Relaxed structures: HgCdSTe

One point defect at a time was put into HgCdSTe: Te vacancy; Cd-on-Hg antisite. The perfect cell has 28 atoms. Its lattice was held, and the atoms relaxed.

HgCdSTe (R3m), relaxed in N12 (VASP):
{"group": "R3m", "cell": {"a": 4.401, "c": 21.517}, "sites": [["Cd", "3a", 0, 0, 0.0082], ["Hg", "3a", 0, 0, 0.4932], ["S", "3a", 0, 0, 0.1248], ["Te", "3a", 0, 0, 0.6238]]}

A neutral Te vacancy in HgCdSTe (R3m), 28-atom cell, relaxed in r2SCAN (VASP):
{"group": "R3", "cell": {"a": 11.701, "c": 21.631}, "sites": [["Cd", "3a", 0, 0, 0.8569], ["Cd", "9b", 0.061, 0.8129, 0.5148], ["Cd", "9b", 0.1211, 0.3956, 0.8487], ["Hg", "3a", 0, 0, 0.2375], ["Hg", "9b", 0.0761, 0.6905, 0.717], ["Hg", "9b", 0.1442, 0.429, 0.3689], ["S", "3a", 0, 0, 0.7376], ["S", "9b", 0.056, 0.8238, 0.3979], ["S", "9b", 0.1334, 0.4303, 0.7341], ["Te", "9b", 0.0441, 0.8051, 0.9103], ["Te", "9b", 0.1523, 0.4281, 0.2363]]}

A neutral Te vacancy in HgCdSTe (R3m), 28-atom cell, relaxed in PBEsol (VASP):
{"group": "R3", "cell": {"a": 11.574, "c": 21.477}, "sites": [["Cd", "3a", 0, 0, 0.1428], ["Cd", "9b", 0.0564, 0.269, 0.818], ["Cd", "9b", 0.1457, 0.7269, 0.1514], ["Hg", "3a", 0, 0, 0.7705], ["Hg", "9b", 0.0177, 0.7469, 0.9527], ["Hg", "9b", 0.0496, 0.2378, 0.296], ["S", "3a", 0, 0, 0.2615], ["S", "9b", 0.0331, 0.2351, 0.9326], ["S", "9b", 0.1553, 0.7213, 0.2678], ["Te", "9b", 0.0569, 0.2373, 0.4289], ["Te", "9b", 0.139, 0.712, 0.7557]]}

A neutral Te vacancy in HgCdSTe (R3m), 28-atom cell, relaxed in N12 (VASP):
{"group": "R3", "cell": {"a": 11.645, "c": 21.517}, "sites": [["Cd", "3a", 0, 0, 0.856], ["Cd", "9b", 0.0588, 0.8109, 0.515], ["Cd", "9b", 0.1181, 0.3921, 0.8494], ["Hg", "3a", 0, 0, 0.2363], ["Hg", "9b", 0.0791, 0.688, 0.7145], ["Hg", "9b", 0.1457, 0.4294, 0.3685], ["S", "3a", 0, 0, 0.7377], ["S", "9b", 0.0564, 0.8202, 0.399], ["S", "9b", 0.131, 0.427, 0.7355], ["Te", "9b", 0.0428, 0.8056, 0.9105], ["Te", "9b", 0.1522, 0.4302, 0.2361]]}

A neutral Cd-on-Hg antisite in HgCdSTe (R3m), 28-atom cell, relaxed in r2SCAN (VASP):
{"group": "R3", "cell": {"a": 11.701, "c": 21.631}, "sites": [["Cd", "3a", 0, 0, 0.4199], ["Cd", "3a", 0, 0, 0.9383], ["Cd", "9b", 0.0479, 0.8093, 0.0869], ["Cd", "9b", 0.1444, 0.4306, 0.4203], ["Hg", "9b", 0.0482, 0.8099, 0.602], ["Hg", "9b", 0.1425, 0.4284, 0.9354], ["S", "3a", 0, 0, 0.303], ["S", "9b", 0.0473, 0.8109, 0.9698], ["S", "9b", 0.1434, 0.4286, 0.3033], ["Te", "3a", 0, 0, 0.8069], ["Te", "9b", 0.0482, 0.8099, 0.4715], ["Te", "9b", 0.1428, 0.4283, 0.8048]]}

A neutral Cd-on-Hg antisite in HgCdSTe (R3m), 28-atom cell, relaxed in PBEsol (VASP):
{"group": "R3", "cell": {"a": 11.574, "c": 21.477}, "sites": [["Cd", "3a", 0, 0, 0.0617], ["Cd", "3a", 0, 0, 0.5803], ["Cd", "9b", 0.0471, 0.2362, 0.2466], ["Cd", "9b", 0.1427, 0.7146, 0.5801], ["Hg", "9b", 0.0474, 0.2383, 0.7311], ["Hg", "9b", 0.1432, 0.7149, 0.0645], ["S", "3a", 0, 0, 0.6971], ["S", "9b", 0.048, 0.238, 0.3635], ["S", "9b", 0.1439, 0.7141, 0.697], ["Te", "3a", 0, 0, 0.1929], ["Te", "9b", 0.0478, 0.2383, 0.8616], ["Te", "9b", 0.1432, 0.7148, 0.195]]}

A neutral Cd-on-Hg antisite in HgCdSTe (R3m), 28-atom cell, relaxed in N12 (VASP):
{"group": "R3", "cell": {"a": 11.645, "c": 21.517}, "sites": [["Cd", "3a", 0, 0, 0.4202], ["Cd", "3a", 0, 0, 0.9382], ["Cd", "9b", 0.0478, 0.8097, 0.0869], ["Cd", "9b", 0.1446, 0.4309, 0.4204], ["Hg", "9b", 0.0487, 0.81, 0.6016], ["Hg", "9b", 0.1423, 0.4283, 0.9352], ["S", "3a", 0, 0, 0.3036], ["S", "9b", 0.0472, 0.8114, 0.9702], ["S", "9b", 0.1436, 0.4287, 0.3038], ["Te", "3a", 0, 0, 0.8069], ["Te", "9b", 0.0481, 0.8096, 0.471], ["Te", "9b", 0.1427, 0.4281, 0.8046]]}
